Relaxed structures: Ba2PCl

In Ba2PCl, one Cl atom in 7 was replaced by S or Se. All runs used one cell of 28 atoms, in which the atoms and the lattice relaxed.

S substituting for Cl in Ba2PCl (R-3m), 1 in 7, spin-polarized, relaxed in PBEsol (VASP):
{"group": "R-3", "cell": {"a": 12.081, "c": 22.393}, "sites": [["Ba", "6c", 0, 0, 0.2426], ["Ba", "18f", 0.0456, 0.2299, 0.9121], ["Ba", "18f", 0.048, 0.2384, 0.4243], ["Cl", "18f", 0.0465, 0.2358, 0.6667], ["P", "3b", 0, 0, 0.5], ["P", "18f", 0.0461, 0.2394, 0.1682], ["S", "3a", 0, 0, 0]]}

Se substituting for Cl in Ba2PCl (R-3m), 1 in 7, spin-polarized, relaxed in PBEsol (VASP):
{"group": "R-3", "cell": {"a": 12.096, "c": 22.546}, "sites": [["Ba", "6c", 0, 0, 0.2422], ["Ba", "18f", 0.0466, 0.8093, 0.4244], ["Ba", "18f", 0.0471, 0.813, 0.9108], ["Cl", "18f", 0.0452, 0.8105, 0.6668], ["P", "3b", 0, 0, 0.5], ["P", "18f", 0.0482, 0.8084, 0.1681], ["Se", "3a", 0, 0, 0]]}
